Relaxed structures: Zr3GeO8

A uniaxial stress strained Zr3GeO8 along [100]. Positive strain is tensile. The atoms and the rest of the lattice relaxed, so that the only stress is the imposed one.

Zr3GeO8 (I-42m), relaxed in PBE (GPAW):
{"group": "I-42m", "cell": {"a": 5.039, "c": 10.559}, "sites": [["Ge", "2a", 0, 0, 0], ["O", "8i", 0.1973, 0.1973, 0.6602], ["O", "8i", 0.2163, 0.2163, 0.9108], ["Zr", "2b", 0, 0, 0.5], ["Zr", "4d", 0, 0.5, 0.25]]}

Zr3GeO8 (I-42m), -1% uniaxial strain along [100], relaxed in PBE (GPAW):
{"group": "I222", "cell": {"a": 4.99, "b": 5.059, "c": 10.583}, "sites": [["Ge", "2a", 0, 0, 0], ["O", "8k", 0.1987, 0.1964, 0.6602], ["O", "8k", 0.2186, 0.2145, 0.9109], ["Zr", "2c", 0, 0, 0.5], ["Zr", "4j", 0, 0.5, 0.2518]]}

Zr3GeO8 (I-42m), -0.5% uniaxial strain along [100], relaxed in PBE (GPAW):
{"group": "I222", "cell": {"a": 5.015, "b": 5.048, "c": 10.57}, "sites": [["Ge", "2a", 0, 0, 0], ["O", "8k", 0.1979, 0.1968, 0.6602], ["O", "8k", 0.2174, 0.2155, 0.9109], ["Zr", "2c", 0, 0, 0.5], ["Zr", "4j", 0, 0.5, 0.2508]]}

Zr3GeO8 (I-42m), +0.5% uniaxial strain along [100], relaxed in PBE (GPAW):
{"group": "I222", "cell": {"a": 5.028, "b": 5.065, "c": 10.548}, "sites": [["Ge", "2a", 0, 0, 0], ["O", "8k", 0.1977, 0.1965, 0.3397], ["O", "8k", 0.2173, 0.2151, 0.0892], ["Zr", "2c", 0, 0, 0.5], ["Zr", "4j", 0, 0.5, 0.2509]]}

Zr3GeO8 (I-42m), +1% uniaxial strain along [100], relaxed in PBE (GPAW):
{"group": "I222", "cell": {"a": 5.017, "b": 5.09, "c": 10.54}, "sites": [["Ge", "2a", 0, 0, 0], ["O", "8k", 0.1982, 0.1957, 0.3397], ["O", "8k", 0.2184, 0.214, 0.0891], ["Zr", "2c", 0, 0, 0.5], ["Zr", "4j", 0, 0.5, 0.2519]]}

Zr3GeO8 (I-42m), +1% uniaxial strain along [100], other dimensions held, relaxed in PBE (GPAW):
{"group": "I222", "cell": {"a": 5.04, "b": 5.09, "c": 10.558}, "sites": [["Ge", "2a", 0, 0, 0], ["O", "8k", 0.1976, 0.1958, 0.3394], ["O", "8k", 0.2177, 0.2145, 0.0888], ["Zr", "2c", 0, 0, 0.5], ["Zr", "4j", 0, 0.5, 0.2514]]}
